Relaxed structures: Si

A uniaxial stress strained pure Si along [111]. Positive strain is tensile. The atoms and the rest of the lattice relaxed, so that the only stress is the imposed one.

Si (Ia-3), relaxed in vdW-DF3-opt1 (Quantum ESPRESSO):
{"group": "Ia-3", "cell": {"a": 6.643}, "sites": [["Si", "16c", 0.1016, 0.1016, 0.1016]]}

Si (Ia-3), relaxed in LDA (SIESTA):
{"group": "Ia-3", "cell": {"a": 6.588}, "sites": [["Si", "16c", 0.1479, 0.1479, 0.1479]]}

Si (Ia-3), -1.2% uniaxial strain along [111], relaxed in r2SCAN (VASP):
{"group": "R-3", "cell": {"a": 9.417, "c": 5.684}, "sites": [["Si", "6c", 0, 0, 0.2965], ["Si", "18f", 0.0329, 0.266, 0.7652]]}

Si (Ia-3), -1.2% uniaxial strain along [111], relaxed in PBEsol (Quantum ESPRESSO):
{"group": "R-3", "cell": {"a": 9.362, "c": 5.649}, "sites": [["Si", "6c", 0, 0, 0.2935], ["Si", "18f", 0.0311, 0.265, 0.7638]]}

Si (Ia-3), -1.2% uniaxial strain along [111], relaxed in vdW-DF3-opt1 (Quantum ESPRESSO):
{"group": "R-3", "cell": {"a": 9.418, "c": 5.684}, "sites": [["Si", "6c", 0, 0, 0.2946], ["Si", "18f", 0.0317, 0.2654, 0.7643]]}

Si (Ia-3), -1.2% uniaxial strain along [111], relaxed in LDA (SIESTA):
{"group": "R-3", "cell": {"a": 9.342, "c": 5.637}, "sites": [["Si", "6c", 0, 0, 0.2936], ["Si", "18f", 0.0312, 0.2651, 0.7637]]}

Si (Ia-3), +1.2% uniaxial strain along [111], relaxed in r2SCAN (VASP):
{"group": "R-3", "cell": {"a": 9.375, "c": 5.822}, "sites": [["Si", "6c", 0, 0, 0.3006], ["Si", "18f", 0.032, 0.2664, 0.7671]]}

Si (Ia-3), +1.2% uniaxial strain along [111], relaxed in PBEsol (Quantum ESPRESSO):
{"group": "R-3", "cell": {"a": 9.313, "c": 5.786}, "sites": [["Si", "6c", 0, 0, 0.2979], ["Si", "18f", 0.03, 0.2655, 0.7665]]}

Si (Ia-3), +1.2% uniaxial strain along [111], relaxed in vdW-DF3-opt1 (Quantum ESPRESSO):
{"group": "R-3", "cell": {"a": 9.373, "c": 5.822}, "sites": [["Si", "6c", 0, 0, 0.299], ["Si", "18f", 0.0308, 0.2658, 0.7667]]}

Si (Ia-3), +1.2% uniaxial strain along [111], relaxed in LDA (SIESTA):
{"group": "R-3", "cell": {"a": 9.294, "c": 5.774}, "sites": [["Si", "6c", 0, 0, 0.2979], ["Si", "18f", 0.03, 0.2655, 0.7666]]}

Si (Ia-3), +2.4% uniaxial strain along [111], relaxed in r2SCAN (VASP):
{"group": "R-3", "cell": {"a": 9.356, "c": 5.891}, "sites": [["Si", "6c", 0, 0, 0.3024], ["Si", "18f", 0.0317, 0.2666, 0.7677]]}

Si (Ia-3), +2.4% uniaxial strain along [111], relaxed in PBEsol (Quantum ESPRESSO):
{"group": "R-3", "cell": {"a": 9.291, "c": 5.855}, "sites": [["Si", "6c", 0, 0, 0.2999], ["Si", "18f", 0.0296, 0.2658, 0.7674]]}

Si (Ia-3), +2.4% uniaxial strain along [111], relaxed in vdW-DF3-opt1 (Quantum ESPRESSO):
{"group": "R-3", "cell": {"a": 9.353, "c": 5.891}, "sites": [["Si", "6c", 0, 0, 0.3009], ["Si", "18f", 0.0304, 0.2661, 0.7676]]}

Si (Ia-3), +2.4% uniaxial strain along [111], relaxed in LDA (SIESTA):
{"group": "R-3", "cell": {"a": 9.272, "c": 5.843}, "sites": [["Si", "6c", 0, 0, 0.3], ["Si", "18f", 0.0296, 0.2658, 0.7676]]}

Si (Ia-3), +2.4% uniaxial strain along [111], other dimensions held, relaxed in r2SCAN (VASP):
{"group": "R-3", "cell": {"a": 9.395, "c": 5.891}, "sites": [["Si", "6c", 0, 0, 0.3023], ["Si", "18f", 0.0322, 0.2667, 0.7676]]}

Si (Ia-3), +2.4% uniaxial strain along [111], other dimensions held, relaxed in PBEsol (Quantum ESPRESSO):
{"group": "R-3", "cell": {"a": 9.337, "c": 5.855}, "sites": [["Si", "6c", 0, 0, 0.2998], ["Si", "18f", 0.0302, 0.2659, 0.7672]]}

Si (Ia-3), +2.4% uniaxial strain along [111], other dimensions held, relaxed in vdW-DF3-opt1 (Quantum ESPRESSO):
{"group": "R-3", "cell": {"a": 9.395, "c": 5.891}, "sites": [["Si", "6c", 0, 0, 0.3007], ["Si", "18f", 0.0309, 0.2662, 0.7674]]}

Si (Ia-3), +2.4% uniaxial strain along [111], other dimensions held, relaxed in LDA (SIESTA):
{"group": "R-3", "cell": {"a": 9.317, "c": 5.843}, "sites": [["Si", "6c", 0, 0, 0.2999], ["Si", "18f", 0.0301, 0.2659, 0.7673]]}
